Al6PAs5 (P-4m2)

The starting structure is that of AlAs (F-43m), with 1/6 of the As replaced by P in one ordered arrangement.

Method
The geometry is from r2SCAN (our DFT code, 500 eV cutoff) under symmetry constraints. Single-point runs followed with the hybrid HSE06 (VASP).

Computing times, on virtual CPUs of a shared AMD EPYC server
Method | k-points | One run
r2SCAN (our DFT code) | 7×7×2 | 62 s on 1 CPU
r2SCAN+D3(BJ)-ATM (our DFT code) | 7×7×2 | 47 s on 1 CPU
SCAN+rVV10 (VASP) | 7×7×2 | not given
r2SCAN0 (our DFT code) | 4×4×1 | 76 s on 1 CPU
HSE06 (VASP) | 4×4×1 | not given
One run is the wall time to compute the 12-atom cell from scratch, at fixed geometry with those k-points, plus any analysis of its bands, orbitals and charges, which differs between methods.

The formation energy's elemental references include orthorhombic P. For the thermal conductivity, force constants were fitted to randomly displaced supercells, with k-meshes of their own, for the phonons' Boltzmann equation with three-phonon, four-phonon and isotope scattering. The crystal is perfect, ordered and at its 0 K volume, and conduction and scattering by electrons are left out. With r2SCAN or PBEsol, half of about 90 measured crystals came within a fifth and nine in ten within a factor of 2, not counting the softest and most anharmonic, for which no value is given. A random alloy can conduct several times less than an ordered one, and tens of times less if its masses differ widely. A learned potential lacks long-range dipole forces, and is typically 10 to 25% from DFT.

Structure
{"space_group": "P-4m2 (No. 115)", "abc_angstrom": [3.992, 3.992, 16.925], "angles": [90, 90, 90], "sites": [["Al", "2g", 0, 0.5, 0.0787], ["Al", "2g", 0.5, 0, 0.2471], ["Al", "2g", 0, 0.5, 0.4157], ["P", "1b", 0.5, 0.5, 0], ["As", "2e", 0, 0, 0.1628], ["As", "2f", 0.5, 0.5, 0.3314], ["As", "1d", 0, 0, 0.5]]}

Properties
Property | Method and value
Band gap (eV) | r2SCAN gives 1.73, HSE06 gives 2.05
Formation energy (eV/atom) | r2SCAN gives −0.649
Volume per atom (Å³) | r2SCAN gives 22.47
Mean lattice thermal conductivity at 300 K (W/(m K)) | r2SCAN gives 56.8

In r2SCAN the gap is indirect; the valence edge is mainly As p; the conduction edge is mainly Al p and As s. r2SCAN0 typically makes a semiconductor's gap 0.7 eV too wide. The hybrid r2SCAN0 in our DFT code disagrees on the band gap, giving 2.89 eV. PBEsol in our DFT code disagrees on the formation energy, giving −0.458 eV/atom.

Stability
At 0 K, r2SCAN finds no imaginary vibration at the zone centre.